Relaxed structures: Zr5Fe4Rh

Films of Zr5Fe4Rh with (110) faces were cut to different thicknesses. Each has the bulk's composition, and bare surfaces. The in-plane lattice was held at the bulk's, and all atoms relaxed.

The (110) surface of Zr5Fe4Rh (P4/mmm), 4.5 Å film, spin-polarized, relaxed in r2SCAN:
20
Lattice="16.1744 0 0 0 4.5631 0 0 0 15.2267" pbc="T T F"
Zr 0 2.282 6.335
Zr 3.298 2.282 6.347
Zr 12.877 2.282 6.347
Zr 6.509 2.282 6.365
Zr 9.665 2.282 6.365
Rh 8.087 0 6.692
Fe 1.614 0 6.945
Fe 4.88 0 6.898
Fe 11.295 0 6.898
Fe 14.561 0 6.945
Fe 1.614 2.282 8.282
Fe 4.88 2.282 8.328
Fe 11.295 2.282 8.328
Fe 14.561 2.282 8.282
Rh 8.087 2.282 8.534
Zr 0 0 8.892
Zr 3.298 0 8.88
Zr 6.509 0 8.862
Zr 9.665 0 8.862
Zr 12.877 0 8.88

The (110) surface of Zr5Fe4Rh (P4/mmm), 4.5 Å film, spin-polarized, relaxed in PBEsol:
20
Lattice="15.8452 0 0 0 4.4529 0 0 0 15.2267" pbc="T T F"
Zr 0 2.226 6.388
Zr 3.255 2.226 6.426
Zr 6.305 2.226 6.432
Zr 9.54 2.226 6.432
Zr 12.59 2.226 6.426
Rh 7.923 0 6.678
Fe 4.76 0 6.841
Fe 11.085 0 6.841
Fe 1.574 0 6.97
Fe 14.271 0 6.97
Fe 1.574 2.226 8.257
Fe 14.271 2.226 8.257
Fe 4.76 2.226 8.385
Fe 11.085 2.226 8.385
Rh 7.923 2.226 8.549
Zr 0 0 8.838
Zr 3.255 0 8.8
Zr 6.305 0 8.794
Zr 9.54 0 8.794
Zr 12.59 0 8.8

The (110) surface of Zr5Fe4Rh (P4/mmm), 6.7 Å film, spin-polarized, relaxed in r2SCAN:
30
Lattice="16.1744 0 0 0 4.5631 0 0 0 17.4534" pbc="T T F"
Zr 0 2.282 6.382
Zr 3.262 2.282 6.392
Zr 6.454 2.282 6.373
Zr 9.72 2.282 6.373
Zr 12.913 2.282 6.392
Fe 1.618 0 6.587
Fe 4.825 0 6.561
Rh 8.087 0 6.626
Fe 11.349 0 6.561
Fe 14.556 0 6.587
Zr 0 0 8.727
Zr 3.257 0 8.727
Zr 6.447 0 8.727
Zr 9.728 0 8.727
Zr 12.917 0 8.727
Fe 1.608 2.282 8.727
Fe 4.888 2.282 8.727
Rh 8.087 2.282 8.727
Fe 11.286 2.282 8.727
Fe 14.566 2.282 8.727
Rh 8.087 0 10.827
Fe 1.618 0 10.866
Fe 4.825 0 10.892
Fe 11.349 0 10.892
Fe 14.556 0 10.866
Zr 0 2.282 11.072
Zr 3.262 2.282 11.061
Zr 6.454 2.282 11.081
Zr 9.72 2.282 11.081
Zr 12.913 2.282 11.061

The (110) surface of Zr5Fe4Rh (P4/mmm), 6.7 Å film, spin-polarized, relaxed in PBEsol:
30
Lattice="15.8452 0 0 0 4.4529 0 0 0 17.4534" pbc="T T F"
Zr 6.246 2.226 6.41
Zr 9.599 2.226 6.41
Zr 0 2.226 6.478
Zr 3.155 2.226 6.478
Zr 12.69 2.226 6.478
Rh 7.923 0 6.621
Fe 1.535 0 6.69
Fe 4.707 0 6.709
Fe 11.138 0 6.709
Fe 14.31 0 6.69
Zr 0 0 8.727
Zr 3.171 0 8.727
Zr 6.271 0 8.727
Zr 9.574 0 8.727
Zr 12.674 0 8.727
Fe 1.594 2.226 8.727
Fe 4.774 2.226 8.727
Rh 7.923 2.226 8.727
Fe 11.071 2.226 8.727
Fe 14.251 2.226 8.727
Fe 4.707 0 10.744
Fe 11.138 0 10.744
Fe 1.535 0 10.763
Rh 7.923 0 10.832
Fe 14.31 0 10.763
Zr 0 2.226 10.975
Zr 3.155 2.226 10.976
Zr 6.246 2.226 11.044
Zr 9.599 2.226 11.044
Zr 12.69 2.226 10.976

The (110) surface of Zr5Fe4Rh (P4/mmm), 8.9 Å film, spin-polarized, relaxed in r2SCAN:
40
Lattice="16.1744 0 0 0 4.5631 0 0 0 19.6801" pbc="T T F"
Zr 6.452 2.282 6.341
Zr 9.722 2.282 6.341
Zr 0 2.282 6.403
Zr 3.267 2.282 6.41
Zr 12.907 2.282 6.41
Fe 1.606 0 6.609
Fe 4.829 0 6.604
Rh 8.087 0 6.59
Fe 11.345 0 6.604
Fe 14.568 0 6.609
Fe 1.617 2.282 8.61
Fe 4.902 2.282 8.592
Fe 11.272 2.282 8.592
Fe 14.557 2.282 8.61
Zr 0 0 8.73
Zr 3.252 0 8.726
Zr 6.438 0 8.695
Zr 9.737 0 8.695
Zr 12.922 0 8.726
Rh 8.087 2.282 8.66
Rh 8.087 0 11.02
Zr 0 2.282 10.95
Zr 3.252 2.282 10.954
Zr 6.438 2.282 10.985
Zr 9.737 2.282 10.985
Zr 12.922 2.282 10.954
Fe 1.617 0 11.071
Fe 4.902 0 11.088
Fe 11.272 0 11.088
Fe 14.557 0 11.071
Fe 1.606 2.282 13.071
Fe 4.829 2.282 13.077
Rh 8.087 2.282 13.09
Fe 11.345 2.282 13.077
Fe 14.568 2.282 13.071
Zr 0 0 13.277
Zr 3.267 0 13.27
Zr 6.452 0 13.34
Zr 9.722 0 13.34
Zr 12.907 0 13.27

The (110) surface of Zr5Fe4Rh (P4/mmm), 8.9 Å film, spin-polarized, relaxed in PBEsol:
40
Lattice="15.8452 0 0 0 4.4529 0 0 0 19.6801" pbc="T T F"
Zr 6.24 2.226 6.389
Zr 9.605 2.226 6.389
Zr 0 2.226 6.515
Zr 3.148 2.226 6.499
Zr 12.697 2.226 6.499
Rh 7.923 0 6.617
Fe 1.538 0 6.74
Fe 14.307 0 6.74
Fe 4.726 0 6.754
Fe 11.119 0 6.754
Zr 0 0 8.746
Zr 3.15 0 8.736
Zr 6.253 0 8.695
Zr 9.593 0 8.695
Zr 12.696 0 8.736
Fe 1.586 2.226 8.682
Fe 4.757 2.226 8.66
Rh 7.923 2.226 8.668
Fe 11.089 2.226 8.66
Fe 14.259 2.226 8.682
Zr 0 2.226 10.934
Zr 3.15 2.226 10.945
Zr 12.696 2.226 10.945
Fe 1.586 0 10.999
Fe 4.757 0 11.021
Rh 7.923 0 11.012
Fe 11.089 0 11.021
Fe 14.259 0 10.999
Zr 6.253 2.226 10.985
Zr 9.593 2.226 10.985
Fe 1.538 2.226 12.94
Fe 4.726 2.226 12.927
Fe 11.119 2.226 12.927
Fe 14.307 2.226 12.94
Rh 7.923 2.226 13.063
Zr 0 0 13.165
Zr 3.148 0 13.182
Zr 12.697 0 13.182
Zr 6.24 0 13.291
Zr 9.605 0 13.291
